Relaxed structures: Ge3Sb2SeTe5

One point defect at a time was put into Ge3Sb2SeTe5: Ge vacancy (site 1 of 3); Cu interstitial. The perfect cell has 33 atoms. Its lattice was held, and the atoms relaxed.

Ge3Sb2SeTe5 (Cm), relaxed in r2SCAN+rVV10:
{"group": "Cm", "cell": {"a": 7.193, "b": 4.153, "c": 21.284, "beta": 96.47}, "sites": [["Ge", "2a", 0.0427, 0.5, 0.6283], ["Ge", "2a", 0.2674, 0, 0.8028], ["Ge", "2a", 0.3542, 0, 0.0621], ["Sb", "2a", 0.0829, 0, 0.2485], ["Sb", "2a", 0.3139, 0.5, 0.4418], ["Se", "2a", 0.0026, 0, 0.0073], ["Te", "2a", 0.123, 0.5, 0.8696], ["Te", "2a", 0.1754, 0, 0.5261], ["Te", "2a", 0.2217, 0.5, 0.1649], ["Te", "2a", 0.3987, 0.5, 0.6962], ["Te", "2a", 0.4486, 0, 0.3455]]}

Ge3Sb2SeTe5 (Cm), relaxed in rVV10:
{"group": "Cm", "cell": {"a": 7.378, "b": 4.26, "c": 21.597, "beta": 96.54}, "sites": [["Ge", "2a", 0.0435, 0.5, 0.6303], ["Ge", "2a", 0.2694, 0, 0.8087], ["Ge", "2a", 0.3526, 0, 0.0575], ["Sb", "2a", 0.0824, 0, 0.2472], ["Sb", "2a", 0.3134, 0.5, 0.4405], ["Se", "2a", 0.0008, 0, 0.0023], ["Te", "2a", 0.125, 0.5, 0.8754], ["Te", "2a", 0.1747, 0, 0.524], ["Te", "2a", 0.2215, 0.5, 0.1644], ["Te", "2a", 0.3995, 0.5, 0.6983], ["Te", "2a", 0.4481, 0, 0.3445]]}

A neutral Ge vacancy (site 1 of 3) in Ge3Sb2SeTe5 (Cm), 33-atom cell, relaxed in r2SCAN+rVV10:
32
Lattice="0 -7.1935 0 -6.2297 -3.5967 0 2.0766 -1.1989 -21.1481" pbc="T T T"
Te -4.154 -9.592 -18.303
Te -2.076 -5.994 -18.303
Te -0.001 -2.397 -18.278
Ge -4.115 -7.215 -16.852
Ge -0.001 -7.149 -16.852
Ge -2.116 -3.618 -16.852
Te -2.084 -8.388 -14.726
Te -4.145 -4.791 -14.728
Te 0 -4.806 -14.728
Ge -4.154 -9.591 -13.417
Ge -2.077 -5.994 -13.417
Te -4.158 -7.191 -11.182
Te 0.001 -7.198 -11.181
Te -2.072 -3.595 -11.181
Sb -2.084 -8.388 -9.421
Sb -4.146 -4.792 -9.416
Sb 0 -4.804 -9.416
Te -4.153 -9.592 -7.318
Te -2.077 -5.994 -7.318
Te 0 -2.398 -7.312
Sb -4.156 -7.192 -5.295
Sb 0.002 -7.194 -5.295
Sb -2.075 -3.598 -5.295
Te -2.073 -8.394 -3.501
Te -4.157 -4.798 -3.505
Te 0 -4.791 -3.505
Ge -4.145 -9.587 -1.277
Ge -2.076 -6.003 -1.277
Ge -0.006 -2.394 -1.282
Se -4.145 -7.198 -0.106
Se -0.007 -7.199 -0.105
Se -2.076 -3.588 -0.105

A neutral Ge vacancy (site 1 of 3) in Ge3Sb2SeTe5 (Cm), 33-atom cell, relaxed in rVV10:
32
Lattice="0 -7.3778 0 -6.3894 -3.6889 0 2.1298 -1.2296 -21.4561" pbc="T T T"
Te -4.26 -9.838 -18.68
Te -2.13 -6.148 -18.68
Te -0.001 -2.459 -18.643
Ge -4.22 -7.4 -17.204
Ge 0 -7.332 -17.204
Ge -2.17 -3.712 -17.204
Te -2.111 -8.618 -14.949
Te -4.279 -4.929 -14.95
Te 0 -4.896 -14.95
Ge -4.26 -9.837 -13.654
Ge -2.13 -6.147 -13.654
Te -4.27 -7.372 -11.331
Te 0.001 -7.389 -11.33
Te -2.12 -3.684 -11.33
Sb -2.141 -8.601 -9.558
Sb -4.249 -4.912 -9.555
Sb 0 -4.931 -9.555
Te -4.26 -9.837 -7.406
Te -2.13 -6.148 -7.406
Te 0 -2.459 -7.405
Sb -4.261 -7.377 -5.357
Sb 0.002 -7.379 -5.359
Sb -2.128 -3.69 -5.359
Te -4.262 -4.92 -3.551
Te 0 -4.915 -3.551
Te -2.127 -8.609 -3.549
Ge -4.253 -9.834 -1.198
Ge -2.129 -6.155 -1.198
Ge -0.005 -2.456 -1.203
Se -4.25 -7.383 -0.004
Se -2.129 -3.679 -0.004
Se -0.009 -0.006 -0.004

A neutral Cu interstitial in Ge3Sb2SeTe5 (Cm), 33-atom cell, relaxed in r2SCAN+rVV10:
34
Lattice="0 -7.1935 0 -6.2297 -3.5967 0 2.0766 -1.1989 -21.1481" pbc="T T T"
Te -4.212 -9.628 -18.465
Te -2.135 -6.029 -18.466
Te -0.06 -2.436 -18.466
Ge -4.212 -7.23 -17.061
Ge -0.059 -7.23 -17.061
Ge -2.135 -3.633 -17.059
Te -2.136 -8.43 -14.88
Te -4.211 -4.831 -14.88
Te -0.062 -4.83 -14.879
Ge -4.215 -9.626 -13.454
Ge -2.137 -6.033 -13.452
Ge -0.058 -2.432 -13.452
Te -4.212 -7.23 -11.361
Te -0.059 -7.23 -11.361
Te -2.136 -3.633 -11.39
Sb -2.137 -8.45 -9.607
Sb -4.194 -4.82 -9.607
Sb -0.079 -4.82 -9.608
Te -4.311 -9.571 -7.432
Te -2.138 -6.142 -7.433
Te 0.036 -2.377 -7.433
Cu -2.138 -3.632 -7.115
Sb -4.214 -7.229 -5.376
Sb -0.06 -7.229 -5.376
Sb -2.141 -3.63 -4.622
Te -2.14 -8.297 -3.368
Te -4.329 -4.895 -3.368
Te 0.047 -4.893 -3.37
Ge -4.219 -9.624 -1.24
Ge -2.14 -6.031 -1.24
Ge -0.061 -2.431 -1.24
Se -4.218 -7.227 -0.089
Se -0.064 -7.227 -0.089
Se -2.14 -3.63 -0.112

A neutral Cu interstitial in Ge3Sb2SeTe5 (Cm), 33-atom cell, relaxed in rVV10:
34
Lattice="0 -7.3778 0 -6.3894 -3.6889 0 2.1298 -1.2296 -21.4561" pbc="T T T"
Te -4.322 -9.873 -18.846
Te -2.188 -6.184 -18.847
Te -0.061 -2.5 -18.847
Ge -4.32 -7.415 -17.425
Ge -0.06 -7.416 -17.425
Ge -2.191 -3.726 -17.424
Te -2.191 -8.646 -15.131
Te -4.319 -4.955 -15.131
Te -0.061 -4.956 -15.129
Ge -4.317 -9.876 -13.686
Ge -2.192 -6.182 -13.688
Ge -0.065 -2.498 -13.688
Te -4.321 -7.415 -11.464
Te -0.061 -7.415 -11.464
Te -2.189 -3.727 -11.485
Sb -2.194 -8.652 -9.71
Sb -0.069 -4.951 -9.709
Sb -4.316 -4.949 -9.71
Te -4.414 -9.821 -7.514
Te -2.192 -6.29 -7.517
Te 0.029 -2.443 -7.517
Cu -2.192 -3.725 -7.218
Sb -4.322 -7.414 -5.414
Sb -0.062 -7.414 -5.414
Sb -2.195 -3.724 -4.664
Te -2.196 -8.487 -3.432
Te -4.46 -5.03 -3.432
Te 0.068 -5.03 -3.433
Ge -4.334 -9.867 -1.185
Ge -2.194 -6.193 -1.184
Ge -0.056 -2.49 -1.184
Se -4.326 -7.412 -0.007
Se -0.066 -7.412 -0.007
Se -2.195 -3.723 -0.043
